Relaxed structures: NiSb2O6

Hydrostatic pressure was applied to NiSb2O6. The atoms and the lattice relaxed at each pressure.

NiSb2O6 (P-31m), spin-polarized, relaxed in r2SCAN:
{"group": "P-31m", "cell": {"a": 5.171, "c": 4.421}, "sites": [["Ni", "1a", 0, 0, 0], ["O", "6k", 0, 0.3484, 0.2602], ["Sb", "2d", "1/3", "2/3", 0.5]]}

NiSb2O6 (P-31m), at 1.5 GPa, spin-polarized, relaxed in r2SCAN:
{"group": "P-31m", "cell": {"a": 5.161, "c": 4.393}, "sites": [["Ni", "1a", 0, 0, 0], ["O", "6k", 0, 0.348, 0.2591], ["Sb", "2d", "1/3", "2/3", 0.5]]}

NiSb2O6 (P-31m), at 1.5 GPa, spin-polarized, relaxed in PBEsol:
{"group": "P-31m", "cell": {"a": 5.17, "c": 4.351}, "sites": [["Ni", "1a", 0, 0, 0], ["O", "6k", 0, 0.3455, 0.2545], ["Sb", "2d", "1/3", "2/3", 0.5]]}

NiSb2O6 (P-31m), at 3 GPa, spin-polarized, relaxed in r2SCAN:
{"group": "P-31m", "cell": {"a": 5.151, "c": 4.366}, "sites": [["Ni", "1a", 0, 0, 0], ["O", "6k", 0, 0.3476, 0.2581], ["Sb", "2d", "1/3", "2/3", 0.5]]}

NiSb2O6 (P-31m), at 3 GPa, spin-polarized, relaxed in PBEsol:
{"group": "P-31m", "cell": {"a": 5.16, "c": 4.324}, "sites": [["Ni", "1a", 0, 0, 0], ["O", "6k", 0, 0.3451, 0.2535], ["Sb", "2d", "1/3", "2/3", 0.5]]}

NiSb2O6 (P-31m), at 4.5 GPa, spin-polarized, relaxed in r2SCAN:
{"group": "P-31m", "cell": {"a": 5.142, "c": 4.341}, "sites": [["Ni", "1a", 0, 0, 0], ["O", "6k", 0, 0.3472, 0.2571], ["Sb", "2d", "1/3", "2/3", 0.5]]}

NiSb2O6 (P-31m), at 4.5 GPa, spin-polarized, relaxed in PBEsol:
{"group": "P-31m", "cell": {"a": 5.15, "c": 4.299}, "sites": [["Ni", "1a", 0, 0, 0], ["O", "6k", 0, 0.3447, 0.2526], ["Sb", "2d", "1/3", "2/3", 0.5]]}

NiSb2O6 (P-31m), at 6 GPa, spin-polarized, relaxed in r2SCAN:
{"group": "P-31m", "cell": {"a": 5.133, "c": 4.317}, "sites": [["Ni", "1a", 0, 0, 0], ["O", "6k", 0, 0.3469, 0.2562], ["Sb", "2d", "1/3", "2/3", 0.5]]}

NiSb2O6 (P-31m), at 6 GPa, spin-polarized, relaxed in PBEsol:
{"group": "P-31m", "cell": {"a": 5.141, "c": 4.275}, "sites": [["Ni", "1a", 0, 0, 0], ["O", "6k", 0, 0.3443, 0.2517], ["Sb", "2d", "1/3", "2/3", 0.5]]}
